Relaxed structures: Cu3Al2

Films of Cu3Al2 with (001) faces were cut to different thicknesses. Each has the bulk's composition, and bare surfaces. Indices refer to the conventional cell of the ordered crystal (C2/m). On the cubic axes of the simpler crystal in which Al and Cu aren't told apart, (001) is of the type {210}. The in-plane lattice was held at the bulk's, and all atoms relaxed.

Cu3Al2 (C2/m), relaxed in PBEsol (Quantum ESPRESSO):
{"group": "C2/m", "cell": {"a": 8.127, "b": 3.63, "c": 5.814, "beta": 133.29}, "sites": [["Al", "4i", 0.0877, 0.5, 0.7949], ["Cu", "2a", 0, 0, 0], ["Cu", "4i", 0.1989, 0, 0.6047]]}

The (001) surface of Cu3Al2 (C2/m), 4.2 Å film, relaxed in PBEsol (Quantum ESPRESSO):
5
Lattice="3.6301 0 0 -1.8151 4.0634 0 0 0 16.3502" pbc="T T F"
Cu 0 0.82 6.777
Al 1.815 2.424 7.111
Cu 0 3.981 8.175
Al 0 1.474 9.239
Cu 1.815 3.079 9.573

The (001) surface of Cu3Al2 (C2/m), 8.5 Å film, relaxed in PBEsol (Quantum ESPRESSO):
10
Lattice="3.6301 0 0 -1.8151 4.0634 0 0 0 20.5849" pbc="T T F"
Cu 0 0.693 6.742
Al 1.815 2.32 7.117
Cu 0 3.81 8.129
Al 0 1.415 9.066
Cu 1.815 3.095 9.836
Cu 1.815 0.722 10.749
Al 0 2.402 11.519
Cu 0 0.007 12.456
Al 1.815 1.497 13.468
Cu 0 3.124 13.843

The (001) surface of Cu3Al2 (C2/m), 12.7 Å film, relaxed in PBEsol (Quantum ESPRESSO):
15
Lattice="3.6301 0 0 -1.8151 4.0634 0 0 0 24.8197" pbc="T T F"
Cu 0 0.708 6.739
Al 1.815 2.328 7.139
Cu 0 3.819 8.135
Al 0 1.408 9.061
Cu 1.815 3.07 9.823
Cu 1.815 0.685 10.738
Al 0 2.36 11.532
Cu 1.815 3.899 12.41
Al 1.815 1.374 13.288
Cu 0 3.049 14.082
Cu 0 0.664 14.997
Al 1.815 2.326 15.758
Cu 0 3.979 16.685
Al 0 1.407 17.681
Cu 1.815 3.026 18.08
